Computed properties of Y2Ag2ZrTiS8 (C2/m)

Y2Ag2ZrTiS8 was built from YAgZrS4 (Imma) by replacing 50% of the Zr by Ti in an ordered pattern.

How was it computed?
VASP relaxed the cell in HSE06, with PBE PAW potentials (S, Ti_sv, Y_sv, Zr_sv, Ag), a 450 eV cutoff, Gaussian smearing of 0.02 eV, 25% exact exchange screened at 0.2 1/Å, and energies, forces and stresses corrected to twice the k-points along each axis by r2SCAN's change. A copy was also relaxed with r2SCAN (VASP).

Computing times, on virtual CPUs of a shared Intel Xeon server
Method | k-points | One run
HSE06 (VASP) | 2×2×2 | 6 min on 16 CPUs
r2SCAN (VASP) | 5×5×5 | 4.2 min on 12 CPUs
MS0 (VASP) | 5×5×5 | 9.7 min on 4 CPUs
SCAN (VASP) | 5×5×5 | 4.3 min on 8 CPUs
One run is the wall time to compute the 14-atom cell from scratch, at fixed geometry with those k-points, plus any analysis of its bands, orbitals and charges, which differs between methods. Semilocal runs correct the energies, forces and stresses of HSE06 (VASP) for a coarse k-mesh, and a single run's time leaves them out.

The formation energy's elemental references include the S8 molecule. Optical values are for the mean permittivity over polarisations, from direct transitions, broadened by 0.1 eV or more, and lack excitons, local fields and phonons. They have a k-mesh of their own (8×8×8), which can leave them a few per cent off. For HSE06 they come from its own bands, often on a coarser mesh. The onset of absorption is not the band gap. In tests on known crystals, it was typically 23% too low in PBEsol and 8% too low in r2SCAN, but 9% too high with the hybrid HSE06. The HSE06 k-mesh is coarse, which can put its gap about 0.05 eV off.

What does the calculation predict?
Band gap (eV): HSE06 gives 1.14, r2SCAN gives 0.49
Formation energy (eV/atom): HSE06 gives −1.549, r2SCAN gives −1.610
Volume per atom (Å³): HSE06 gives 22.89, r2SCAN gives 22.85
Onset of strong absorption (10 per μm), in eV: HSE06 gives 2.54, r2SCAN gives 1.81

In HSE06 the gap is direct; the valence edge is mainly S p and Ag d; the conduction edge is mainly Ti d and Zr d. PBEsol in the program GPAW disagrees on the band gap, giving 0.10 eV.

What is known of its stability?
At 0 K, the machine-learned potential PET-OMat-S finds a vibration that is very soft or unstable. Its HSE06 energy of mixing from YAgZrS4 and YAgTiS4 in the Imma structure is +4 meV/atom.

Where are the atoms?
{"space_group": "C2/m (No. 12)", "abc_angstrom": [13.152, 7.865, 7.46], "angles": [90, 123.86, 90], "sites": [["S", "8j", 0.4994, 0.2181, 0.2399], ["S", "4i", 0.7219, 0, 0.2175], ["S", "4i", 0.2682, 0, 0.2621], ["Y", "4e", 0.25, 0.25, 0], ["Ti", "2b", 0, 0.5, 0], ["Zr", "2d", 0, 0.5, 0.5], ["Ag", "4i", 0.1192, 0, 0.3756]]}